Relaxed structures: Al2AsSb

In Al2AsSb, a fraction x of the As atoms was replaced by P. Every composition used one cell of 12 atoms with 3 of these sites, and the atoms and the lattice relaxed.

Al6As2PSb3 (P31m), relaxed in PBE:
{"group": "P31m", "cell": {"a": 7.25, "c": 6.905}, "sites": [["Al", "1a", 0, 0, 0.9712], ["Al", "2b", "1/3", "2/3", 0.9846], ["Al", "3c", 0, 0.3242, 0.5178], ["As", "2b", "1/3", "2/3", 0.6239], ["P", "1a", 0, 0, 0.6232], ["Sb", "3c", 0, 0.33, 0.1283]]}

Al6AsP2Sb3 (P31m), relaxed in PBE:
{"group": "P31m", "cell": {"a": 7.2, "c": 6.864}, "sites": [["Al", "1a", 0, 0, 0.0137], ["Al", "2b", "1/3", "2/3", 0.0273], ["Al", "3c", 0, 0.6574, 0.4797], ["As", "1a", 0, 0, 0.3762], ["P", "2b", "1/3", "2/3", 0.3768], ["Sb", "3c", 0, 0.6634, 0.8712]]}
